Relaxed structures: PbTiO3

In PbTiO3, every Pb atom was replaced by Sr, Sn or Ba. Each began in the structure of PbTiO3, and the atoms and the lattice relaxed within its symmetry.

SrTiO3 (P21/m), relaxed in r2SCAN:
{"group": "P2_1/m", "cell": {"a": 5.807, "b": 3.862, "c": 7.836, "beta": 111.59}, "sites": [["O", "2e", 0.0357, 0.75, 0.7815], ["O", "2e", 0.4493, 0.75, 0.6422], ["O", "2e", 0.4552, 0.25, 0.8903], ["Sr", "2e", 0.2543, 0.75, 0.3073], ["Ti", "2e", 0.3573, 0.75, 0.8385]]}

SrTiO3 (P21/m), relaxed in PBEsol:
{"group": "P2_1/m", "cell": {"a": 5.763, "b": 3.827, "c": 7.839, "beta": 111.2}, "sites": [["O", "2e", 0.0355, 0.75, 0.7776], ["O", "2e", 0.4514, 0.75, 0.6413], ["O", "2e", 0.462, 0.25, 0.8902], ["Sr", "2e", 0.2549, 0.75, 0.3104], ["Ti", "2e", 0.359, 0.75, 0.838]]}

SnTiO3 (P21/m), relaxed in PBEsol:
{"group": "P2_1/m", "cell": {"a": 6.135, "b": 3.675, "c": 6.693, "beta": 110.33}, "sites": [["O", "2e", 0.1883, 0.75, 0.6175], ["O", "2e", 0.307, 0.25, 0.3252], ["O", "2e", 0.4538, 0.75, 0.1009], ["Sn", "2e", 0.0804, 0.75, 0.2795], ["Ti", "2e", 0.4787, 0.75, 0.8068]]}

BaTiO3 (P21/m), relaxed in r2SCAN:
{"group": "P2_1/m", "cell": {"a": 6.158, "b": 4.037, "c": 7.747, "beta": 112.63}, "sites": [["Ba", "2e", 0.2359, 0.75, 0.2856], ["O", "2e", 0.0589, 0.75, 0.8073], ["O", "2e", 0.4265, 0.25, 0.8922], ["O", "2e", 0.4476, 0.75, 0.6503], ["Ti", "2e", 0.3607, 0.75, 0.8465]]}

BaTiO3 (P21/m), relaxed in PBEsol:
{"group": "P2_1/m", "cell": {"a": 6.091, "b": 4.001, "c": 7.733, "beta": 112.17}, "sites": [["Ba", "2e", 0.2378, 0.75, 0.2901], ["O", "2e", 0.0566, 0.75, 0.8002], ["O", "2e", 0.4324, 0.25, 0.8909], ["O", "2e", 0.4519, 0.75, 0.6493], ["Ti", "2e", 0.3621, 0.75, 0.8456]]}

SnTiO3 (P21/m), held on the lattice of PbTiO3, relaxed in r2SCAN:
{"group": "P2_1/m", "cell": {"a": 6.2, "b": 3.841, "c": 6.677, "beta": 106.18}, "sites": [["O", "2e", 0.1931, 0.75, 0.619], ["O", "2e", 0.3137, 0.25, 0.3189], ["O", "2e", 0.4893, 0.75, 0.1151], ["Sn", "2e", 0.108, 0.75, 0.2917], ["Ti", "2e", 0.4644, 0.75, 0.8088]]}

SnTiO3 (P21/m), held on the lattice of PbTiO3, relaxed in PBEsol:
{"group": "P2_1/m", "cell": {"a": 6.166, "b": 3.816, "c": 6.721, "beta": 106.23}, "sites": [["O", "2e", 0.187, 0.75, 0.6231], ["O", "2e", 0.3151, 0.25, 0.318], ["O", "2e", 0.495, 0.75, 0.1148], ["Sn", "2e", 0.1018, 0.75, 0.2942], ["Ti", "2e", 0.4636, 0.75, 0.8096]]}
